CaCdZn2S4 (Amm2)

This crystal was modelled from MgCdZn2Te4 (Amm2; itself made from ZnTe by substitution) by replacing Te by S, then replacing Mg by Ca.

Method
We optimised the atoms and lattice with plane-wave r2SCAN in our DFT code, keeping the symmetry. We then ran the hybrid HSE06 (Quantum ESPRESSO) on the result. For comparison we relaxed it with PBEsol (our DFT code).

Computing times, on virtual CPUs of a shared AMD EPYC server
Method | k-points | One run
r2SCAN (our DFT code) | 7×4×4 | 57 s on 1 CPU
PBEsol (our DFT code) | 7×4×4 | 35 s on 1 CPU
r2SCAN+D3(BJ)-ATM (our DFT code) | 7×4×4 | 26 s on 1 CPU
HSE06 (Quantum ESPRESSO) | 4×2×2 | not given
DD-r2SCANH (VASP) | 4×2×2 | not given
One run is the wall time to compute the 8-atom cell from scratch, at fixed geometry with those k-points, plus any analysis of its bands, orbitals and charges, which differs between methods. One run of DD-r2SCANH (VASP) leaves out the run for its permittivity.

The formation energy's elemental references include the S8 molecule.

Properties
Property | r2SCAN | HSE06 | PBEsol
Band gap (eV) | 2.18 | 2.64 | 1.66
Formation energy (eV/atom) | −1.182 | n/a | −0.993
Volume per atom (Å³) | 23.52 | n/a | 22.97
Mean static permittivity | 8.6 | n/a | 9.0
Bulk modulus (GPa) | n/a | n/a | 61
Harmonic-mean electron mass (m_e) | 0.200 | n/a | 0.171

In r2SCAN the gap is direct; the valence edge is mainly S p; the conduction edge is mainly S s, Cd s and Zn s. VdW-DF2 in the program VASP disagrees on the volume per atom, giving 25.66 Å³. The hybrid DD-r2SCANH in the program VASP disagrees on the band gap, giving 3.43 eV.

Stability
At 0 K, r2SCAN finds no imaginary vibration at the zone centre.

Structure
Orthorhombic, Amm2 (No. 38), with a = 4.003 Å, b = 7.975 Å, c = 11.789 Å
Ca 2a (0, 0, 0.2475)
Zn 4e (1/2, 0.250, 0.4997)
Cd 2a (0, 0, 0.7522)
S 4d (0, 0.255, 0.3922), 2b (1/2, 0, 0.6139), 2b (1/2, 0, 0.1027)

Ca has 4 S at 2.63 to 2.66 Å; Zn has 4 S at 2.33 to 2.41 Å; Cd has 4 S at 2.56 to 2.58 Å.